Relaxed structures: SiO2

In SiO2, every Si atom was replaced by C, Ti, Ge or Sn. Each began in the structure of SiO2, and the atoms and the lattice relaxed within its symmetry.

CO2 (P41212), relaxed in PBE (VASP):
{"group": "P4_12_12", "cell": {"a": 4.075, "c": 5.659}, "sites": [["C", "4a", 0.1898, 0.8102, 0.25], ["O", "8b", 0.1544, 0.2288, 0.7917]]}
